Orthorhombic Zr2Li3Ga from first principles

This crystal was modelled from Zr2Zn3Ga (Fmmm) by replacing Zn by Li.

The geometry is from r2SCAN (VASP, 520 eV cutoff) under symmetry constraints. Values from PBEsol (VASP) and the machine-learned potential MACE-MPA-0 follow a separate relaxation.

Computing times, on virtual CPUs of a shared Intel Xeon server
Method | k-points | One run
r2SCAN (VASP) | 7×7×7 | not given
r2SCAN (GPAW) | 7×7×7 | 13 min on 8 CPUs
PBEsol (VASP) | 7×7×7 | not given
MACE-MPA-0 | n/a | under 1 s on 1 CPU
One run is the wall time to compute the 12-atom cell from scratch, at fixed geometry with those k-points, plus any analysis of its bands, orbitals and charges, which differs between methods.

The cell's proportions changed by 28% as it relaxed. The density of states is a broadened average over interpolated bands, and can be 20% or more from the value at the Fermi level itself.

data_Zr2Li3Ga
_symmetry_space_group_name_H-M 'Fmmm'
_symmetry_Int_Tables_number 69
_cell_length_a 5.584
_cell_length_b 9.321
_cell_length_c 16.436
_cell_angle_alpha 90
_cell_angle_beta 90
_cell_angle_gamma 90
loop_
_atom_site_label
_atom_site_fract_x
_atom_site_fract_y
_atom_site_fract_z
Li1 0 0 0.169
Li2 0 0.2534 0.0846
Ga1 0 0 0.3365
Zr1 0.25 0.25 0.25
Zr2 0.2603 0 0

Method | Formation energy (eV/atom) | Volume per atom (Å³) | Bulk modulus (GPa) | Density of states within 0.4 eV of E_F (states/eV per atom)
r2SCAN | 0.004 | 17.82 | n/a | 0.51
PBEsol | 0.006 | 17.23 | n/a | 0.56
MACE-MPA-0 | 0.005 | 17.66 | 59 | n/a

It has no band gap in r2SCAN, and the states at the Fermi level are mainly Zr d.

At 0 K, MACE-MPA-0 finds no imaginary vibration in a supercell of 48 atoms.